Relaxed structures: SiGe5N8

The amount of Sb in SiGe5N8 was varied, by putting it in place of one Ge atom (site 2 of 5) in cells of 28 and 14 atoms. In each cell the atoms and the lattice relaxed.

Sb substituting for Ge (site 2 of 5) in SiGe5N8 (Pm), 10% Sb, relaxed in r2SCAN (VASP):
28
Lattice="6.1982 0 0 0 -7.9113 -0.0953 -3.0991 3.867 -6.989" pbc="T T T"
N -0.775 -1.574 -6.853
N 2.324 -1.607 -6.878
Ge -2.326 -1.556 -5.837
Ge 0.776 -1.556 -5.837
Ge -2.301 1.702 -5.325
Ge 0.752 1.702 -5.325
N 0.777 -0.047 -4.772
N 3.872 -0.047 -4.772
N 2.324 2.558 -4.782
N 0.774 -3.013 -4.666
N 3.875 -3.013 -4.666
N -0.775 2.532 -4.747
Si -0.775 -3.782 -4.202
Si 2.324 -3.757 -4.143
Ge 0.776 -0.326 -2.959
Ge 3.872 -0.326 -2.959
N 2.324 -1.21 -2.574
N -0.775 -4.121 -2.525
N -0.775 -1.187 -2.486
N 2.324 -3.971 -2.386
N 0.796 -6.613 -2.178
N 3.853 -6.613 -2.178
Ge 5.423 -5.775 -1.743
Ge 2.324 -5.696 -1.705
Ge 2.324 -2.474 -1.252
Sb 5.423 -2.681 -1.092
N 0.93 -2.085 -0.169
N 3.719 -2.085 -0.169

Sb substituting for Ge (site 2 of 5) in SiGe5N8 (Pm), 10% Sb, relaxed in PBEsol (VASP):
28
Lattice="6.1964 0 0 0 -7.9072 -0.1004 -3.0982 3.8604 -6.9897" pbc="T T T"
N -0.775 -1.56 -6.867
N 2.324 -1.574 -6.898
Ge -2.325 -1.544 -5.851
Ge 0.776 -1.544 -5.851
Ge -2.302 1.706 -5.314
Ge 0.753 1.706 -5.314
N 0.779 -0.047 -4.773
N 3.868 -0.047 -4.773
N 2.324 2.56 -4.769
N 0.775 -3.001 -4.68
N 3.873 -3.001 -4.68
N -0.775 2.532 -4.735
Si -0.775 -3.763 -4.207
Si 2.324 -3.737 -4.141
Ge 0.776 -0.347 -2.962
Ge 3.871 -0.347 -2.962
N 2.324 -1.245 -2.588
N -0.775 -4.127 -2.53
N -0.775 -1.217 -2.506
N 2.324 -3.975 -2.384
N 0.796 -6.632 -2.179
N 3.851 -6.632 -2.179
Ge 5.422 -5.784 -1.76
Ge 2.324 -5.706 -1.719
Ge 2.324 -2.489 -1.238
Sb 5.422 -2.697 -1.08
N 0.929 -2.069 -0.16
N 3.718 -2.069 -0.16

Sb substituting for Ge (site 2 of 5) in SiGe5N8 (Pm), 20% Sb, spin-polarized, relaxed in r2SCAN (VASP):
14
Lattice="3.0993 0 0 0 7.9044 0.2136 0 -3.762 7.0048" pbc="T T T"
N 2.324 2.412 0.232
Ge 0.775 2.49 1.271
Ge 0.775 5.819 1.897
N 0.775 4.025 2.335
N 0.775 1.052 2.451
N 2.324 6.597 2.514
Si 2.324 0.303 2.955
Ge 0.775 3.743 4.169
N 2.324 -0.006 4.644
N 2.324 2.846 4.573
N 0.775 -2.577 4.918
Ge 2.324 -1.686 5.374
Sb 2.324 1.512 6.108
N 0.775 2.465 7.085

Sb substituting for Ge (site 2 of 5) in SiGe5N8 (Pm), 20% Sb, spin-polarized, relaxed in PBEsol (VASP):
14
Lattice="3.0973 0 0 0 7.902 0.2269 0 -3.7491 7.0046" pbc="T T T"
N 2.323 2.465 0.221
Ge 0.774 2.52 1.271
Ge 0.774 5.829 1.917
N 0.774 1.071 2.438
N 0.774 4.035 2.353
N 2.323 6.607 2.538
Si 2.323 0.33 2.955
Ge 0.774 3.728 4.184
N 2.323 -0.007 4.644
N 2.323 2.819 4.566
N 0.774 -2.594 4.935
Ge 2.323 -1.688 5.366
Sb 2.323 1.49 6.128
N 0.774 2.465 7.105
